Relaxed structures: CuAsSe

Films of CuAsSe with (100) faces were cut to different thicknesses. Each has the bulk's composition, and bare surfaces. Indices refer to the conventional cell of the ordered crystal (Pnma). The in-plane lattice was held at the bulk's, and all atoms relaxed.

The (100) surface of CuAsSe (Pnma), 5.8 Å film, relaxed in r2SCAN:
6
Lattice="3.9315 0 0 0 5.572 0 0 0 16.9511" pbc="T T F"
Se 2.949 3.822 6.441
Cu 0.983 2.681 7
As 0.983 0.783 8.328
As 2.949 4.789 8.623
Cu 2.949 2.891 9.951
Se 0.983 1.75 10.51

The (100) surface of CuAsSe (Pnma), 5.8 Å film, relaxed in PBEsol:
6
Lattice="3.935 0 0 0 5.5023 0 0 0 16.9511" pbc="T T F"
Se 2.951 3.765 6.448
Cu 0.984 2.689 7.032
As 0.984 0.769 8.316
As 2.951 4.734 8.635
Cu 2.951 2.813 9.919
Se 0.984 1.738 10.503

The (100) surface of CuAsSe (Pnma), 11.6 Å film, relaxed in r2SCAN:
12
Lattice="3.9315 0 0 0 5.572 0 0 0 22.7675" pbc="T T F"
Se 2.949 3.728 6.424
Cu 0.983 2.575 6.925
As 0.983 0.698 8.273
As 2.949 4.7 8.613
Se 0.983 1.823 10.41
Cu 2.949 3.192 10.428
Cu 0.983 0.406 12.34
Se 2.949 4.609 12.357
As 0.983 1.914 14.154
As 2.949 3.484 14.495
Cu 2.949 5.361 15.842
Se 0.983 0.942 16.343

The (100) surface of CuAsSe (Pnma), 11.6 Å film, relaxed in PBEsol:
12
Lattice="3.935 0 0 0 5.5023 0 0 0 22.7675" pbc="T T F"
Se 2.951 3.669 6.455
Cu 0.984 2.57 6.961
As 0.984 0.68 8.281
As 2.951 4.637 8.654
Se 0.984 1.816 10.424
Cu 2.951 3.135 10.456
Cu 0.984 0.384 12.311
Se 2.951 4.567 12.344
As 0.984 1.886 14.114
As 2.951 3.431 14.486
Cu 2.951 5.321 15.807
Se 0.984 0.918 16.313

The (100) surface of CuAsSe (Pnma), 17.4 Å film, relaxed in r2SCAN:
18
Lattice="3.9315 0 0 0 5.572 0 0 0 28.5839" pbc="T T F"
Se 2.949 3.798 6.4
Cu 0.983 2.645 6.899
As 0.983 0.766 8.245
As 2.949 4.77 8.589
Se 0.983 1.896 10.381
Cu 2.949 3.266 10.407
Cu 0.983 0.481 12.322
Se 2.949 4.689 12.328
As 0.983 2.003 14.109
As 2.949 3.569 14.474
Se 0.983 0.883 16.256
Cu 2.949 5.091 16.262
Cu 0.983 2.306 18.177
Se 2.949 3.676 18.203
As 0.983 0.802 19.995
As 2.949 4.806 20.339
Cu 2.949 2.927 21.685
Se 0.983 1.774 22.183

The (100) surface of CuAsSe (Pnma), 17.4 Å film, relaxed in PBEsol:
18
Lattice="3.935 0 0 0 5.5023 0 0 0 28.5839" pbc="T T F"
Se 2.951 3.719 6.462
Cu 0.984 2.622 6.963
As 0.984 0.728 8.278
As 2.951 4.692 8.659
Se 0.984 1.877 10.416
Cu 2.951 3.194 10.467
Cu 0.984 0.455 12.326
Se 2.951 4.641 12.337
As 0.984 1.987 14.089
As 2.951 3.515 14.495
Se 0.984 0.862 16.247
Cu 2.951 5.047 16.258
Cu 0.984 2.308 18.117
Se 2.951 3.625 18.168
As 0.984 0.81 19.925
As 2.951 4.775 20.306
Cu 2.951 2.881 21.621
Se 0.984 1.784 22.122
